Computed properties of HfTiSe4 (C2)

HfTiSe4 was built from HfTiSe4 (C2/m; itself made from HfSe2 by substitution) by rearranging the Ti and Hf atoms into a pattern of space group C2.

How was it computed?
The geometry is from r2SCAN+D3(BJ) (our DFT code, 500 eV cutoff) under symmetry constraints. Single-point runs followed with the hybrid HSE06+D3(BJ) (our DFT code). Values from rVV10 (our DFT code) follow a separate relaxation.

Computing times, on virtual CPUs of a shared AMD EPYC server
Method | k-points | One run
r2SCAN+D3(BJ) (our DFT code) | 5×5×3 | 4.7 min on 8 CPUs
r2SCAN+D3(BJ) (GPAW) | 5×5×3 | not given
rVV10 (our DFT code) | 5×5×3 | 3.5 min on 6 CPUs
r2SCAN (our DFT code) | 5×5×3 | 3.6 min on 4 CPUs
HSE06+D3(BJ) (our DFT code) | 5×5×3 | 6.2 min on 16 CPUs
HSEsol (our DFT code) | 5×5×3 | 6.4 min on 16 CPUs
PBEsol+DMFT (w2dynamics) | 6×6×6 | not given
One run is the wall time to compute the 24-atom cell from scratch, at fixed geometry with those k-points, plus any analysis of its bands, orbitals and charges, which differs between methods. DMFT's k-points and times are for primitive cells, which can have fewer atoms, and one run covers its bands and all the iterations of its loop.

Where are the atoms?
data_HfTiSe4
_symmetry_space_group_name_H-M 'C2'
_symmetry_Int_Tables_number 5
_cell_length_a 12.655
_cell_length_b 7.307
_cell_length_c 13.774
_cell_angle_alpha 90
_cell_angle_beta 117.34
_cell_angle_gamma 90
loop_
_atom_site_label
_atom_site_fract_x
_atom_site_fract_y
_atom_site_fract_z
Ti1 0 0.8827 0.5
Ti2 0.2546 0.1208 0.4993
Ti3 0 0.627 0
Hf1 0.2509 0.8741 0.0008
Se1 0.2257 0.6236 0.1274
Se2 0.0172 0.3803 0.8722
Se3 0.2333 0.3762 0.624
Se4 0.0255 0.6294 0.3762
Se5 0.2319 0.1251 0.1306
Se6 0.4824 0.3663 0.1266
Se7 0.2731 0.3739 0.3796
Se8 0.0215 0.1154 0.3753
Hf2 0 0.373 0.5
Hf3 0 0.1256 0

What does the calculation predict?
Method | Band gap (eV) | Formation energy (eV/atom) | Volume per atom (Å³)
r2SCAN+D3(BJ) | 0.24 | −1.410 | 23.57
HSE06+D3(BJ) | 0.58 | n/a | n/a
rVV10 | 0.08 | −1.165 | 24.21

The r2SCAN+D3(BJ) gap is so narrow that the bands may be crossed or inverted. Dynamical mean-field theory (PBEsol+DMFT in w2dynamics; U = 3.7 eV and J = 0.57 eV on Ti d; a static U of 3 eV on Se p) describes the paramagnet at 600 K. Such results depend on U and J, and some true Mott insulators stay metals. The paramagnet is a semimetal, or has a gap too narrow to survive at this temperature. It has no large unscreened d moment.